Relaxed structures: Zr2TiGeO8

Hydrostatic pressure was applied to Zr2TiGeO8. The atoms and the lattice relaxed at each pressure.

Zr2TiGeO8 (Cm), at 5 GPa, relaxed in r2SCAN (VASP):
{"group": "Cm", "cell": {"a": 12.457, "b": 3.811, "c": 6.761, "beta": 106.76}, "sites": [["Ge", "2a", 0.188, 0, 0.276], ["O", "2a", 0.0703, 0, 0.3748], ["O", "2a", 0.1339, 0.5, 0.715], ["O", "2a", 0.1345, 0, 0.0044], ["O", "2a", 0.2273, 0.5, 0.3386], ["O", "2a", 0.2563, 0, 0.6526], ["O", "2a", 0.3409, 0, 0.2945], ["O", "2a", 0.3872, 0.5, 0.9965], ["O", "2a", 0.45, 0.5, 0.6235], ["Ti", "2a", 0.1051, 0, 0.7264], ["Zr", "2a", 0.3056, 0.5, 0.7095], ["Zr", "2a", 0.4009, 0.5, 0.2881]]}

Zr2TiGeO8 (Cm), at 5 GPa, relaxed in PBEsol (VASP):
{"group": "Cm", "cell": {"a": 12.454, "b": 3.804, "c": 6.718, "beta": 106.87}, "sites": [["Ge", "2a", 0.1875, 0, 0.2785], ["O", "2a", 0.0692, 0, 0.3769], ["O", "2a", 0.1338, 0, 0.004], ["O", "2a", 0.1352, 0.5, 0.7164], ["O", "2a", 0.2277, 0.5, 0.3397], ["O", "2a", 0.2562, 0, 0.6472], ["O", "2a", 0.3406, 0, 0.2929], ["O", "2a", 0.3893, 0.5, 0.9967], ["O", "2a", 0.4501, 0.5, 0.6246], ["Ti", "2a", 0.105, 0, 0.7251], ["Zr", "2a", 0.3053, 0.5, 0.7094], ["Zr", "2a", 0.4, 0.5, 0.2885]]}

Zr2TiGeO8 (Cm), at 10 GPa, relaxed in r2SCAN (VASP):
{"group": "Cm", "cell": {"a": 12.398, "b": 3.774, "c": 6.683, "beta": 107.04}, "sites": [["Ge", "2a", 0.187, 0, 0.2795], ["O", "2a", 0.0693, 0, 0.3786], ["O", "2a", 0.1329, 0, 0.0054], ["O", "2a", 0.1352, 0.5, 0.7182], ["O", "2a", 0.2258, 0.5, 0.3389], ["O", "2a", 0.2564, 0, 0.6462], ["O", "2a", 0.3395, 0, 0.2907], ["O", "2a", 0.3941, 0.5, 0.9967], ["O", "2a", 0.4495, 0.5, 0.6231], ["Ti", "2a", 0.1044, 0, 0.7253], ["Zr", "2a", 0.3062, 0.5, 0.7106], ["Zr", "2a", 0.3997, 0.5, 0.2868]]}

Zr2TiGeO8 (Cm), at 10 GPa, relaxed in PBEsol (VASP):
{"group": "Cm", "cell": {"a": 12.391, "b": 3.766, "c": 6.644, "beta": 107.29}, "sites": [["Ge", "2a", 0.1862, 0, 0.2817], ["O", "2a", 0.0681, 0, 0.3809], ["O", "2a", 0.1315, 0, 0.0048], ["O", "2a", 0.1369, 0.5, 0.7203], ["O", "2a", 0.226, 0.5, 0.3399], ["O", "2a", 0.2566, 0, 0.6417], ["O", "2a", 0.3386, 0, 0.2876], ["O", "2a", 0.3971, 0.5, 0.9973], ["O", "2a", 0.4496, 0.5, 0.6236], ["Ti", "2a", 0.1046, 0, 0.7243], ["Zr", "2a", 0.3063, 0.5, 0.7111], ["Zr", "2a", 0.3985, 0.5, 0.2868]]}

Zr2TiGeO8 (Cm), at 15 GPa, relaxed in r2SCAN (VASP):
{"group": "Cm", "cell": {"a": 12.351, "b": 3.739, "c": 6.616, "beta": 107.54}, "sites": [["Ge", "2a", 0.1857, 0, 0.2831], ["O", "2a", 0.068, 0, 0.382], ["O", "2a", 0.1306, 0, 0.0063], ["O", "2a", 0.1374, 0.5, 0.7226], ["O", "2a", 0.2242, 0.5, 0.3391], ["O", "2a", 0.2569, 0, 0.6399], ["O", "2a", 0.3375, 0, 0.2852], ["O", "2a", 0.4009, 0.5, 0.9974], ["O", "2a", 0.4492, 0.5, 0.6223], ["Ti", "2a", 0.1042, 0, 0.725], ["Zr", "2a", 0.3073, 0.5, 0.7122], ["Zr", "2a", 0.3981, 0.5, 0.285]]}

Zr2TiGeO8 (Cm), at 15 GPa, relaxed in PBEsol (VASP):
{"group": "Cm", "cell": {"a": 12.337, "b": 3.729, "c": 6.587, "beta": 107.9}, "sites": [["Ge", "2a", 0.1844, 0, 0.2838], ["O", "2a", 0.067, 0, 0.3844], ["O", "2a", 0.1281, 0, 0.0049], ["O", "2a", 0.1396, 0.5, 0.7256], ["O", "2a", 0.2242, 0.5, 0.3399], ["O", "2a", 0.2575, 0, 0.6376], ["O", "2a", 0.3361, 0, 0.2808], ["O", "2a", 0.4042, 0.5, 0.9989], ["O", "2a", 0.4494, 0.5, 0.6221], ["Ti", "2a", 0.1048, 0, 0.724], ["Zr", "2a", 0.308, 0.5, 0.7132], ["Zr", "2a", 0.3967, 0.5, 0.2847]]}

Zr2TiGeO8 (Cm), at 20 GPa, relaxed in r2SCAN (VASP):
{"group": "Cm", "cell": {"a": 12.314, "b": 3.704, "c": 6.567, "beta": 108.22}, "sites": [["Ge", "2a", 0.184, 0, 0.2853], ["O", "2a", 0.0669, 0, 0.385], ["O", "2a", 0.127, 0, 0.0064], ["O", "2a", 0.1408, 0.5, 0.7286], ["O", "2a", 0.2225, 0.5, 0.339], ["O", "2a", 0.2578, 0, 0.6353], ["O", "2a", 0.3347, 0, 0.2781], ["O", "2a", 0.407, 0.5, 0.9992], ["O", "2a", 0.4492, 0.5, 0.6211], ["Ti", "2a", 0.1047, 0, 0.7253], ["Zr", "2a", 0.3091, 0.5, 0.7138], ["Zr", "2a", 0.3963, 0.5, 0.2829]]}

Zr2TiGeO8 (Cm), at 20 GPa, relaxed in PBEsol (VASP):
{"group": "Cm", "cell": {"a": 12.298, "b": 3.69, "c": 6.546, "beta": 108.74}, "sites": [["Ge", "2a", 0.182, 0, 0.2847], ["O", "2a", 0.066, 0, 0.3875], ["O", "2a", 0.1235, 0, 0.0042], ["O", "2a", 0.1439, 0.5, 0.7334], ["O", "2a", 0.2223, 0.5, 0.3397], ["O", "2a", 0.2587, 0, 0.6343], ["O", "2a", 0.3325, 0, 0.2721], ["O", "2a", 0.4105, 0.5, 0.0017], ["O", "2a", 0.4497, 0.5, 0.6203], ["Ti", "2a", 0.1059, 0, 0.7246], ["Zr", "2a", 0.3106, 0.5, 0.7152], ["Zr", "2a", 0.3946, 0.5, 0.2822]]}
